Relaxed structures: SiC

In SiC, one C atom in 16 (site 2 of 2) was replaced by B, N or P. All runs used one cell of 32 atoms, in which the atoms and the lattice relaxed.

B substituting for C (site 2 of 2) in SiC (P63mc), 1 in 16, relaxed in PBEsol (VASP):
{"group": "P3m1", "cell": {"a": 6.175, "c": 10.167}, "sites": [["B", "1a", 0, 0, 0.504], ["C", "1a", 0, 0, 0.0012], ["C", "1b", "1/3", "2/3", 0.7499], ["C", "1c", "2/3", "1/3", 0.2491], ["C", "3d", 0.0002, 0.5001, 0.0007], ["C", "3d", 0.1681, 0.3362, 0.2478], ["C", "3d", 0.3361, 0.168, 0.753], ["C", "3d", 0.5005, 0.001, 0.5009], ["Si", "1a", 0, 0, 0.188], ["Si", "1a", 0, 0, 0.6938], ["Si", "1b", "1/3", "2/3", 0.9377], ["Si", "1c", "2/3", "1/3", 0.4365], ["Si", "3d", 0.0001, 0.5001, 0.1859], ["Si", "3d", 0.1698, 0.3396, 0.4337], ["Si", "3d", 0.3345, 0.1673, 0.9387], ["Si", "3d", 0.5003, 0.0006, 0.6886]]}

N substituting for C (site 2 of 2) in SiC (P63mc), 1 in 16, spin-polarized, relaxed in PBEsol (VASP):
{"group": "P3m1", "cell": {"a": 6.15, "c": 10.058}, "sites": [["C", "1a", 0, 0, 0], ["C", "1b", "1/3", "2/3", 0.7497], ["C", "1c", "2/3", "1/3", 0.2508], ["C", "3d", 0.1659, 0.3318, 0.2509], ["C", "3d", 0.3321, 0.166, 0.7484], ["C", "3d", 0.5001, 0.0001, 0.0002], ["C", "3d", 0.5005, 0.001, 0.5012], ["N", "1a", 0, 0, 0.5006], ["Si", "1a", 0, 0, 0.187], ["Si", "1a", 0, 0, 0.6893], ["Si", "1b", "1/3", "2/3", 0.938], ["Si", "1c", "2/3", "1/3", 0.4387], ["Si", "3d", 0.1704, 0.3408, 0.4369], ["Si", "3d", 0.3329, 0.1665, 0.9376], ["Si", "3d", 0.5001, 0.0003, 0.6882], ["Si", "3d", 0.5003, 0.0006, 0.188]]}

P substituting for C (site 2 of 2) in SiC (P63mc), 1 in 16, relaxed in PBEsol (VASP):
{"group": "P3m1", "cell": {"a": 6.235, "c": 10.208}, "sites": [["C", "1a", 0, 0, 0.0006], ["C", "1b", "1/3", "2/3", 0.7495], ["C", "1c", "2/3", "1/3", 0.2493], ["C", "3d", 0.0003, 0.5001, 0.0001], ["C", "3d", 0.1685, 0.337, 0.245], ["C", "3d", 0.3376, 0.1688, 0.7545], ["C", "3d", 0.5026, 0.0051, 0.5021], ["P", "1a", 0, 0, 0.4997], ["Si", "1a", 0, 0, 0.1882], ["Si", "1a", 0, 0, 0.7127], ["Si", "1b", "1/3", "2/3", 0.9375], ["Si", "1c", "2/3", "1/3", 0.4378], ["Si", "3d", 0.1888, 0.3775, 0.4282], ["Si", "3d", 0.3356, 0.1678, 0.9406], ["Si", "3d", 0.5005, 0.0009, 0.1849], ["Si", "3d", 0.5005, 0.001, 0.6888]]}
